Relaxed structures: CoPtCu10

Hydrostatic pressure was applied to CoPtCu10. The atoms and the lattice relaxed at each pressure.

CoPtCu10 (C2/m), at 1.5 GPa, spin-polarized, relaxed in r2SCAN:
{"group": "C2/m", "cell": {"a": 7.301, "b": 7.22, "c": 5.657, "beta": 108.72}, "sites": [["Co", "2a", 0, 0, 0], ["Cu", "4e", 0.25, 0.25, 0], ["Cu", "4i", 0.1627, 0, 0.6625], ["Cu", "4i", 0.1685, 0.5, 0.6621], ["Cu", "8j", 0.0845, 0.2462, 0.3375], ["Pt", "2b", 0, 0.5, 0]]}

CoPtCu10 (C2/m), at 1.5 GPa, spin-polarized, relaxed in PBEsol:
{"group": "C2/m", "cell": {"a": 7.258, "b": 7.181, "c": 5.611, "beta": 108.88}, "sites": [["Co", "2a", 0, 0, 0], ["Cu", "4e", 0.25, 0.25, 0], ["Cu", "4i", 0.1616, 0, 0.6647], ["Cu", "4i", 0.1699, 0.5, 0.6622], ["Cu", "8j", 0.0842, 0.2455, 0.3363], ["Pt", "2b", 0, 0.5, 0]]}

CoPtCu10 (C2/m), at 1.5 GPa, spin-polarized, relaxed in HSE06:
{"group": "C2/m", "cell": {"a": 7.357, "b": 7.302, "c": 5.76, "beta": 108.52}, "sites": [["Co", "2a", 0, 0, 0], ["Cu", "4e", 0.25, 0.25, 0], ["Cu", "4i", 0.164, 0, 0.6612], ["Cu", "4i", 0.1675, 0.5, 0.6638], ["Cu", "8j", 0.0841, 0.2477, 0.3362], ["Pt", "2b", 0, 0.5, 0]]}

CoPtCu10 (C2/m), at 3 GPa, spin-polarized, relaxed in r2SCAN:
{"group": "C2/m", "cell": {"a": 7.283, "b": 7.201, "c": 5.639, "beta": 108.73}, "sites": [["Co", "2a", 0, 0, 0], ["Cu", "4e", 0.25, 0.25, 0], ["Cu", "4i", 0.1627, 0, 0.6626], ["Cu", "4i", 0.1684, 0.5, 0.6619], ["Cu", "8j", 0.0845, 0.2461, 0.3376], ["Pt", "2b", 0, 0.5, 0]]}

CoPtCu10 (C2/m), at 3 GPa, spin-polarized, relaxed in PBEsol:
{"group": "C2/m", "cell": {"a": 7.239, "b": 7.163, "c": 5.595, "beta": 108.89}, "sites": [["Co", "2a", 0, 0, 0], ["Cu", "4e", 0.25, 0.25, 0], ["Cu", "4i", 0.1616, 0, 0.6647], ["Cu", "4i", 0.1699, 0.5, 0.662], ["Cu", "8j", 0.0842, 0.2455, 0.3364], ["Pt", "2b", 0, 0.5, 0]]}

CoPtCu10 (C2/m), at 3 GPa, spin-polarized, relaxed in HSE06:
{"group": "C2/m", "cell": {"a": 7.336, "b": 7.277, "c": 5.739, "beta": 108.53}, "sites": [["Co", "2a", 0, 0, 0], ["Cu", "4e", 0.25, 0.25, 0], ["Cu", "4i", 0.1639, 0, 0.6613], ["Cu", "4i", 0.1676, 0.5, 0.6635], ["Cu", "8j", 0.0841, 0.2476, 0.3364], ["Pt", "2b", 0, 0.5, 0]]}

CoPtCu10 (C2/m), at 6 GPa, spin-polarized, relaxed in r2SCAN:
{"group": "C2/m", "cell": {"a": 7.25, "b": 7.167, "c": 5.605, "beta": 108.75}, "sites": [["Co", "2a", 0, 0, 0], ["Cu", "4e", 0.25, 0.25, 0], ["Cu", "4i", 0.1625, 0, 0.6628], ["Cu", "4i", 0.1685, 0.5, 0.6615], ["Cu", "8j", 0.0846, 0.246, 0.3377], ["Pt", "2b", 0, 0.5, 0]]}

CoPtCu10 (C2/m), at 6 GPa, spin-polarized, relaxed in PBEsol:
{"group": "C2/m", "cell": {"a": 7.204, "b": 7.129, "c": 5.566, "beta": 108.89}, "sites": [["Co", "2a", 0, 0, 0], ["Cu", "4e", 0.25, 0.25, 0], ["Cu", "4i", 0.1615, 0, 0.6647], ["Cu", "4i", 0.1699, 0.5, 0.6617], ["Cu", "8j", 0.0843, 0.2454, 0.3366], ["Pt", "2b", 0, 0.5, 0]]}

CoPtCu10 (C2/m), at 6 GPa, spin-polarized, relaxed in HSE06:
{"group": "C2/m", "cell": {"a": 7.295, "b": 7.233, "c": 5.699, "beta": 108.55}, "sites": [["Co", "2a", 0, 0, 0], ["Cu", "4e", 0.25, 0.25, 0], ["Cu", "4i", 0.1637, 0, 0.6615], ["Cu", "4i", 0.1676, 0.5, 0.663], ["Cu", "8j", 0.0842, 0.2474, 0.3367], ["Pt", "2b", 0, 0.5, 0]]}
